Crystal record: MgPb4SSe4 (R3m)

MgPb4SSe4 was derived from MgZn4SSe4 (R3m; itself made from Zn5SSe4 by substitution) by replacing Zn by Pb.

Method
Structure relaxed by r2SCAN in our DFT code. Relaxed separately: the hybrid HSE06 (our DFT code) and PBEsol (our DFT code).

Computing times, on virtual CPUs of a shared AMD EPYC server
Method | k-points | One run
r2SCAN (our DFT code) | 7×7×7 | 3.7 min on 1 CPU
PBEsol (our DFT code) | 7×7×7 | 2.4 min on 1 CPU
r2SCAN+rVV10+SOC (our DFT code) | 7×7×7 | 2.6 min on 4 CPUs
PBEsol0 (our DFT code) | 4×4×4 | 2.4 min on 4 CPUs
HSE06 (our DFT code) | 4×4×4 | 94 s on 4 CPUs
One run is the wall time to compute the 10-atom cell from scratch, at fixed geometry with those k-points, plus any analysis of its bands, orbitals and charges, which differs between methods. Semilocal runs correct the energies, forces and stresses of PBEsol0 (our DFT code) and HSE06 (our DFT code) for a coarse k-mesh, and a single run's time leaves them out.

The cell's proportions changed by 26% as it relaxed. A machine-learned potential finds that this structure, once disturbed, distorts and gains at least 111 meV per atom. Spin-orbit coupling is left out of the properties listed below, though the crystal holds Pb. The formation energy's elemental references include the S8 molecule. The HSE06 k-mesh is coarse, which can put its gap about 0.1 eV off.

Properties
Property | Method and value
Band gap (eV) | r2SCAN gives 0.97, HSE06 gives 1.27, PBEsol gives 0.66
Formation energy (eV/atom) | r2SCAN gives −0.659, HSE06 gives −0.596, PBEsol gives −0.476
Volume per atom (Å³) | r2SCAN gives 34.90, HSE06 gives 35.24, PBEsol gives 33.86
Harmonic-mean electron mass (m_e) | r2SCAN gives 0.762, HSE06 gives 0.675, PBEsol gives 0.642

In r2SCAN the gap is indirect; the valence edge is mainly Se p. The hybrid PBEsol0 in our DFT code disagrees on the band gap, giving 1.74 eV. VdW-DF2 in the program VASP disagrees on the volume per atom, giving 38.06 Å³.

Stability
At 0 K, r2SCAN finds a vibration that is very soft or unstable.

Structure
The crystal is trigonal (R3m). Its primitive cell in extended XYZ format, in Å:
10
Lattice="-2.1135 3.6608 0 2.1135 3.6608 0 -2.1135 -1.2203 -22.5505" pbc="T T T"
Mg -2.114 1.22 -18.135
S -2.114 3.661 -3.057
Pb 0 2.441 -22.33
Pb 0 4.881 -4.372
Pb 0 2.441 -9.197
Pb -2.114 3.661 -14.033
Se 0 4.881 -7.701
Se 0 2.441 -12.534
Se -2.114 3.661 -17.452
Se -2.114 1.22 -20.854